Relaxed structures: HfTiO4

Hydrostatic pressure was applied to HfTiO4. The atoms and the lattice relaxed at each pressure.

HfTiO4 (Pmn21), unstable to distortion according to a learned potential, relaxed in PBE (VASP):
{"group": "Pmn2_1", "cell": {"a": 3.118, "b": 9.486, "c": 4.737}, "sites": [["Hf", "2a", 0, 0.8676, 0.5034], ["O", "2a", 0, 0.0306, 0.8008], ["O", "2a", 0, 0.2334, 0.2057], ["O", "2a", 0, 0.5235, 0.8033], ["O", "2a", 0, 0.7119, 0.1827], ["Ti", "2a", 0, 0.3825, 0.504]]}

HfTiO4 (Pmn21), at 5 GPa, relaxed in PBE (VASP):
{"group": "Pmn2_1", "cell": {"a": 3.102, "b": 9.404, "c": 4.694}, "sites": [["Hf", "2a", 0, 0.8673, 0.5026], ["O", "2a", 0, 0.0307, 0.7996], ["O", "2a", 0, 0.2338, 0.2071], ["O", "2a", 0, 0.5235, 0.8038], ["O", "2a", 0, 0.7119, 0.1836], ["Ti", "2a", 0, 0.3826, 0.5032]]}

HfTiO4 (Pmn21), at 10 GPa, relaxed in PBE (VASP):
{"group": "Pmn2_1", "cell": {"a": 3.088, "b": 9.333, "c": 4.654}, "sites": [["Hf", "2a", 0, 0.8671, 0.5022], ["O", "2a", 0, 0.0311, 0.798], ["O", "2a", 0, 0.234, 0.2084], ["O", "2a", 0, 0.5235, 0.8041], ["O", "2a", 0, 0.7118, 0.1844], ["Ti", "2a", 0, 0.3828, 0.5029]]}

HfTiO4 (Pmn21), at 20 GPa, relaxed in PBE (VASP):
{"group": "Pmn2_1", "cell": {"a": 3.058, "b": 9.33, "c": 4.499}, "sites": [["Hf", "2a", 0, 0.8671, 0.5019], ["O", "2a", 0, 0.0417, 0.7736], ["O", "2a", 0, 0.2221, 0.2348], ["O", "2a", 0, 0.5356, 0.7803], ["O", "2a", 0, 0.7006, 0.2081], ["Ti", "2a", 0, 0.3829, 0.5013]]}
